Crystal record: K8VO6 (Cmc21)

The starting structure is that of Rb8SnO6 (P63cm), with Sn replaced by V, and Rb replaced by K.

Method
VASP relaxed the atoms and the lattice in PBE+U, with PBE PAW potentials (O, K_sv, V_pv), a 520 eV cutoff, Gaussian smearing of 0.05 eV, U = 3.25 eV on V d and 4×4×2 k-points along the computed cell's own vectors. r2SCAN was run once at that geometry, with no U, from the same starting spins. The spins are collinear and spin–orbit coupling is left out, so no moment has an orbital part. An atom's moment is the part within a sphere round it, so the atoms' moments needn't add up to the cell's. In a test, such moments on V to Ni lay typically 0.2 to 0.4 μB from measured ordered moments. In a test, a search of spin orders like the one below ended with antiparallel spins for three in four known antiferromagnets, and with parallel ones for seven in eight ferromagnets.

Computing times, on virtual CPUs of a shared server
Method | k-points | Work | Runs | Total CPU time
PBE+U (VASP) | 4×4×2 | 1 cell of 30 atoms, relaxed | 15 | 21 h
r2SCAN (VASP) | 4×4×2 | 1 cell of 30 atoms, fixed geometry | 1 | 3.8 h
A total includes any relaxation, mostly from another method's geometry, and further runs for band edges, spin states, other properties or references, whose cells and meshes can differ.

The PBE+U formation energy is against the pure elements, each relaxed by the same method but with no U on V. It includes the fitted corrections of Wang et al. (2021) that the Materials Project uses: −0.687 eV for each O and −1.700 eV for each V. In a test on known compounds, such values lay typically 0.05 eV per atom from measured enthalpies, and over 0.18 in one case of ten. It doesn't show whether the crystal is stable against other compounds.

Structure
The crystal is orthorhombic, Cmc21 (No. 36), with a = 12.274 Å, b = 7.119 Å, c = 14.739 Å. These and the sites are of the conventional cell, and the computed one has 30 atoms.

Element | Site | Position | Spin moment in PBE+U (μB) | Spin moment in r2SCAN (μB)
O | 8b | 0.1212, 0.1287, 0.9532 | 0.00 | 0.00
O | 8b | 0.1666, 0.4937, 0.2279 | 0.00 | 0.00
O | 4a | 0, 0.0087, 0.6216 | 0.00 | 0.01
O | 4a | 0, 0.2469, 0.4566 | −0.02 | −0.02
K | 8b | 0.3587, 0.3516, 0.2711 | 0.00 | 0.00
K | 8b | 0.1964, 0.1913, 0.1203 | 0.00 | 0.00
K | 8b | 0.1684, 0.4986, 0.4149 | 0.00 | 0.00
K | 4a | 0, 0.2790, 0.2738 | 0.00 | 0.00
K | 4a | 0, 0.5982, 0.1195 | 0.00 | 0.00
V | 4a | 0, 0.0007, 0.4938 | 0.97 | 0.92

Results
Net spin moment of the 30-atom cell: PBE+U gives 2.00 μB, r2SCAN gives 2.01 μB
Formation energy: PBE+U gives −1.690 eV/atom
Volume: PBE+U gives 21.47 Å³ per atom

In PBE+U the state given has parallel spins, and a gap at the computed k-points. Its spins started with sizes of 3 μB on V. The crystal was first relaxed from a start with parallel spins, and one other pattern of signs was then tried at that geometry. The first state was taken further. The other had antiparallel spins that cancel, and lay 4 meV per atom of V above it. So small a difference leaves the true order open. While the symmetry was kept, the lowest of these states had partly filled d levels and no gap. So it was relaxed again with no symmetry, which lets the d orbitals fill otherwise. That lowered it by 27 meV per atom, and gave the structure and values here. The orders weren't compared again. Any distortions of under 0.02 Å were then averaged out. The crystal started in the space group P63cm and ended in Cmc21. That change may belong to this one state at 0 K, and need not be seen in a sample.